Relaxed structures: Sc3Te4

One point defect at a time was put into Sc3Te4: Sc vacancy (site 2 of 2); Te-on-Sc antisite (site 2 of 2); Te vacancy (4-fold site). The perfect cell has 28 atoms. Its lattice was held, and the atoms relaxed.

A neutral Sc vacancy (site 2 of 2) in Sc3Te4 (Cmmm), 28-atom cell, relaxed in r2SCAN:
{"group": "C2/m", "cell": {"a": 14.271, "b": 16.529, "c": 8.367, "beta": 125.9}, "sites": [["Sc", "2a", 0, 0, 0], ["Sc", "2c", 0, 0, 0.5], ["Sc", "2d", 0, 0.5, 0.5], ["Sc", "4g", 0, 0.2544, 0], ["Sc", "4h", 0, 0.2536, 0.5], ["Sc", "8j", 0.2493, 0.3775, 0.0035], ["Te", "4i", 0.2463, 0, 0.7502], ["Te", "4i", 0.2491, 0, 0.2493], ["Te", "8j", 0.0035, 0.3757, 0.2555], ["Te", "8j", 0.0058, 0.1264, 0.2533], ["Te", "8j", 0.2492, 0.25, 0.2464]]}

A neutral Sc vacancy (site 2 of 2) in Sc3Te4 (Cmmm), 28-atom cell, relaxed in PBEsol:
{"group": "C2/m", "cell": {"a": 14.041, "b": 16.222, "c": 8.229, "beta": 125.88}, "sites": [["Sc", "2a", 0, 0, 0], ["Sc", "2c", 0, 0, 0.5], ["Sc", "2d", 0, 0.5, 0.5], ["Sc", "4g", 0, 0.2538, 0], ["Sc", "4h", 0, 0.255, 0.5], ["Sc", "8j", 0.25, 0.3773, 0.0037], ["Te", "4i", 0.2489, 0, 0.7486], ["Te", "4i", 0.2489, 0, 0.254], ["Te", "8j", 0.0053, 0.3777, 0.2533], ["Te", "8j", 0.0089, 0.1266, 0.2576], ["Te", "8j", 0.2496, 0.2498, 0.2515]]}

A neutral Te-on-Sc antisite (site 2 of 2) in Sc3Te4 (Cmmm), 28-atom cell, relaxed in r2SCAN:
28
Lattice="8.3674 0 0 -4.1837 -5.7802 -8.2645 4.1837 5.7802 -8.2645" pbc="T T T"
Sc 8.377 0.017 -16.416
Te 2.237 -0.269 -14.591
Te 6.289 -0.002 -14.43
Sc 0.127 -0.24 -12.5
Te 4.212 -2.842 -12.421
Te 4.385 2.885 -12.382
Sc 10.347 2.875 -10.674
Te 6.379 0.07 -10.483
Sc 2.05 -2.906 -10.351
Te 2.125 -0.019 -10.388
Sc 6.327 -2.817 -10.254
Sc 6.233 2.973 -10.235
Te 4.13 -2.789 -8.407
Te 0.068 -2.937 -8.262
Sc -0.012 -0.038 -8.35
Te 4.101 2.825 -8.319
Te 8.431 2.923 -8.329
Te 6.361 -0.074 -6.271
Te 2.042 0.04 -6.338
Sc 6.282 2.707 -6.27
Sc 10.454 2.885 -6.223
Sc 2.409 -2.857 -6.041
Te 5.266 -3.498 -5.169
Sc 8.36 0.01 -4.216
Te 4.171 2.643 -4.169
Te 3.889 -1.538 -3.788
Te 6.433 -0.002 -2.01
Te 1.962 0.13 -1.965

A neutral Te-on-Sc antisite (site 2 of 2) in Sc3Te4 (Cmmm), 28-atom cell, relaxed in PBEsol:
28
Lattice="8.2286 0 0 -4.1143 -5.6886 -8.111 4.1143 5.6886 -8.111" pbc="T T T"
Sc 8.244 0.032 -16.056
Te 2.267 -0.267 -14.302
Te 6.128 -0.011 -14.147
Sc 0.124 -0.259 -12.26
Te 4.132 -2.774 -12.184
Te 4.278 2.819 -12.18
Sc 10.156 2.829 -10.463
Te 6.225 0.078 -10.307
Te 2.134 -0.018 -10.19
Sc 2.007 -2.862 -10.144
Sc -1.997 -2.769 -10.08
Sc 6.147 2.94 -10.077
Te 4.089 -2.698 -8.237
Sc 8.21 -0.024 -8.221
Te 4.03 2.77 -8.185
Te 8.285 2.917 -8.175
Te 0.048 -2.907 -8.059
Te 6.232 -0.121 -6.155
Te 2.034 0.035 -6.24
Sc 6.172 2.638 -6.163
Sc 2.059 2.829 -6.101
Sc 2.343 -2.827 -5.942
Te 5.196 -3.443 -5.12
Sc 8.227 0.015 -4.132
Te 4.113 2.541 -4.09
Te 3.852 -1.437 -3.759
Te 6.309 -0.001 -1.941
Te 1.949 0.128 -1.901

A neutral Te vacancy (4-fold site) in Sc3Te4 (Cmmm), 28-atom cell, relaxed in r2SCAN:
{"group": "Imm2", "cell": {"a": 11.56, "b": 16.529, "c": 8.367}, "sites": [["Sc", "4c", 0.2443, 0.5, 0.7513], ["Sc", "4c", 0.2497, 0.5, 0.2488], ["Sc", "4d", 0, 0.1262, 0.9959], ["Sc", "4d", 0, 0.3749, 0.0012], ["Sc", "8e", 0.2496, 0.2503, 0.2495], ["Te", "2a", 0, 0, 0.7534], ["Te", "2b", 0, 0.5, 0.2496], ["Te", "2b", 0, 0.5, 0.7493], ["Te", "4d", 0, 0.2489, 0.249], ["Te", "4d", 0, 0.2497, 0.7516], ["Te", "8e", 0.2416, 0.1242, 0.4981], ["Te", "8e", 0.2468, 0.376, 0.5019]]}

A neutral Te vacancy (4-fold site) in Sc3Te4 (Cmmm), 28-atom cell, relaxed in PBEsol:
{"group": "Imm2", "cell": {"a": 11.377, "b": 16.222, "c": 8.229}, "sites": [["Sc", "4c", 0.2383, 0.5, 0.7592], ["Sc", "4c", 0.2485, 0.5, 0.2471], ["Sc", "4d", 0, 0.1388, 0.9865], ["Sc", "4d", 0, 0.3777, 0.0004], ["Sc", "8e", 0.2488, 0.2501, 0.2496], ["Te", "2a", 0, 0, 0.7666], ["Te", "2b", 0, 0.5, 0.2574], ["Te", "2b", 0, 0.5, 0.7386], ["Te", "4d", 0, 0.2525, 0.2554], ["Te", "4d", 0, 0.256, 0.7378], ["Te", "8e", 0.2375, 0.1247, 0.4996], ["Te", "8e", 0.247, 0.3767, 0.5036]]}
